Relaxed structures: InSn3

In InSn3, one In atom in 9 was replaced by Ag or Cd. All runs used one cell of 36 atoms, in which the atoms and the lattice relaxed.

InSn3 (I4/mmm), relaxed in r2SCAN (our DFT code):
{"group": "I4/mmm", "cell": {"a": 4.701, "c": 9.834}, "sites": [["In", "2a", 0, 0, 0], ["Sn", "2b", 0, 0, 0.5], ["Sn", "4d", 0, 0.5, 0.25]]}

InSn3 (I4/mmm), relaxed in PBEsol (our DFT code):
{"group": "I4/mmm", "cell": {"a": 4.666, "c": 9.689}, "sites": [["In", "2a", 0, 0, 0], ["Sn", "2b", 0, 0, 0.5], ["Sn", "4d", 0, 0.5, 0.25]]}

InSn3 (I4/mmm), relaxed in HSE06 (our DFT code):
{"group": "I4/mmm", "cell": {"a": 4.711, "c": 9.794}, "sites": [["In", "2a", 0, 0, 0], ["Sn", "2b", 0, 0, 0.5], ["Sn", "4d", 0, 0.5, 0.25]]}

InSn3 (I4/mmm), relaxed in HSE03 (our DFT code):
{"group": "I4/mmm", "cell": {"a": 4.718, "c": 9.804}, "sites": [["In", "2a", 0, 0, 0], ["Sn", "2b", 0, 0, 0.5], ["Sn", "4d", 0, 0.5, 0.25]]}

InSn3 (I4/mmm), relaxed in LDA (CP2K):
{"group": "I4/mmm", "cell": {"a": 4.621, "c": 9.663}, "sites": [["In", "2a", 0, 0, 0], ["Sn", "2b", 0, 0, 0.5], ["Sn", "4d", 0, 0.5, 0.25]]}

Ag substituting for In in InSn3 (I4/mmm), 1 in 9, relaxed in r2SCAN (our DFT code):
{"group": "I4/mmm", "cell": {"a": 13.97, "c": 9.925}, "sites": [["Ag", "2a", 0, 0, 0], ["In", "8h", 0.1683, 0.1683, 0.5], ["In", "8i", 0, 0.335, 0], ["Sn", "2b", 0, 0, 0.5], ["Sn", "4d", 0, 0.5, 0.25], ["Sn", "8h", 0.1565, 0.1565, 0], ["Sn", "8j", 0, 0.3311, 0.5], ["Sn", "16k", 0.1679, 0.3321, 0.25], ["Sn", "16n", 0, 0.1636, 0.245]]}

Ag substituting for In in InSn3 (I4/mmm), 1 in 9, relaxed in PBEsol (our DFT code):
{"group": "I4/mmm", "cell": {"a": 13.893, "c": 9.731}, "sites": [["Ag", "2a", 0, 0, 0], ["In", "8h", 0.1678, 0.1678, 0.5], ["In", "8i", 0, 0.3348, 0], ["Sn", "2b", 0, 0, 0.5], ["Sn", "4d", 0, 0.5, 0.25], ["Sn", "8h", 0.1582, 0.1582, 0], ["Sn", "8j", 0, 0.3314, 0.5], ["Sn", "16k", 0.1678, 0.3322, 0.25], ["Sn", "16n", 0, 0.1638, 0.246]]}

Ag substituting for In in InSn3 (I4/mmm), 1 in 9, relaxed in HSE06 (our DFT code):
{"group": "I4/mmm", "cell": {"a": 14.042, "c": 9.826}, "sites": [["Ag", "2a", 0, 0, 0], ["In", "8h", 0.1675, 0.1675, 0.5], ["In", "8i", 0, 0.3347, 0], ["Sn", "2b", 0, 0, 0.5], ["Sn", "4d", 0, 0.5, 0.25], ["Sn", "8h", 0.1586, 0.1586, 0], ["Sn", "8j", 0, 0.3314, 0.5], ["Sn", "16k", 0.1678, 0.3322, 0.25], ["Sn", "16n", 0, 0.1636, 0.2455]]}

Ag substituting for In in InSn3 (I4/mmm), 1 in 9, relaxed in LDA (CP2K):
{"group": "I4/mmm", "cell": {"a": 13.555, "c": 9.997}, "sites": [["Ag", "2a", 0, 0, 0], ["In", "8h", 0.1704, 0.1704, 0.5], ["In", "8i", 0, 0.335, 0], ["Sn", "2b", 0, 0, 0.5], ["Sn", "4d", 0, 0.5, 0.25], ["Sn", "8h", 0.1546, 0.1546, 0], ["Sn", "8j", 0, 0.3317, 0.5], ["Sn", "16k", 0.1675, 0.3325, 0.25], ["Sn", "16n", 0, 0.1644, 0.2472]]}

Cd substituting for In in InSn3 (I4/mmm), 1 in 9, relaxed in r2SCAN (our DFT code):
{"group": "I4/mmm", "cell": {"a": 14.053, "c": 9.867}, "sites": [["Cd", "2a", 0, 0, 0], ["In", "8h", 0.1676, 0.1676, 0.5], ["In", "8i", 0, 0.3341, 0], ["Sn", "2b", 0, 0, 0.5], ["Sn", "4d", 0, 0.5, 0.25], ["Sn", "8h", 0.1622, 0.1622, 0], ["Sn", "8j", 0, 0.3326, 0.5], ["Sn", "16k", 0.1674, 0.3326, 0.25], ["Sn", "16n", 0, 0.1655, 0.2483]]}

Cd substituting for In in InSn3 (I4/mmm), 1 in 9, relaxed in PBEsol (our DFT code):
{"group": "I4/mmm", "cell": {"a": 13.961, "c": 9.703}, "sites": [["Cd", "2a", 0, 0, 0], ["In", "8h", 0.1674, 0.1674, 0.5], ["In", "8i", 0, 0.3338, 0], ["Sn", "2b", 0, 0, 0.5], ["Sn", "4d", 0, 0.5, 0.25], ["Sn", "8h", 0.1633, 0.1633, 0], ["Sn", "8j", 0, 0.3328, 0.5], ["Sn", "16k", 0.1672, 0.3328, 0.25], ["Sn", "16n", 0, 0.1656, 0.2488]]}

Cd substituting for In in InSn3 (I4/mmm), 1 in 9, relaxed in HSE06 (our DFT code):
{"group": "I4/mmm", "cell": {"a": 14.101, "c": 9.808}, "sites": [["Cd", "2a", 0, 0, 0], ["In", "8h", 0.1673, 0.1673, 0.5], ["In", "8i", 0, 0.3338, 0], ["Sn", "2b", 0, 0, 0.5], ["Sn", "4d", 0, 0.5, 0.25], ["Sn", "8h", 0.163, 0.163, 0], ["Sn", "8j", 0, 0.3329, 0.5], ["Sn", "16k", 0.1674, 0.3326, 0.25], ["Sn", "16n", 0, 0.1656, 0.2488]]}

Cd substituting for In in InSn3 (I4/mmm), 1 in 9, relaxed in HSE03 (our DFT code):
{"group": "I4/mmm", "cell": {"a": 14.121, "c": 9.818}, "sites": [["Cd", "2a", 0, 0, 0], ["In", "8h", 0.1673, 0.1673, 0.5], ["In", "8i", 0, 0.3338, 0], ["Sn", "2b", 0, 0, 0.5], ["Sn", "4d", 0, 0.5, 0.25], ["Sn", "8h", 0.1631, 0.1631, 0], ["Sn", "8j", 0, 0.3329, 0.5], ["Sn", "16k", 0.1673, 0.3327, 0.25], ["Sn", "16n", 0, 0.1656, 0.2488]]}

Cd substituting for In in InSn3 (I4/mmm), 1 in 9, relaxed in LDA (CP2K):
{"group": "I4/mmm", "cell": {"a": 13.794, "c": 9.728}, "sites": [["Cd", "2a", 0, 0, 0], ["In", "8h", 0.1677, 0.1677, 0.5], ["In", "8i", 0, 0.3338, 0], ["Sn", "2b", 0, 0, 0.5], ["Sn", "4d", 0, 0.5, 0.25], ["Sn", "8h", 0.1627, 0.1627, 0], ["Sn", "8j", 0, 0.3329, 0.5], ["Sn", "16k", 0.1672, 0.3328, 0.25], ["Sn", "16n", 0, 0.1657, 0.2489]]}
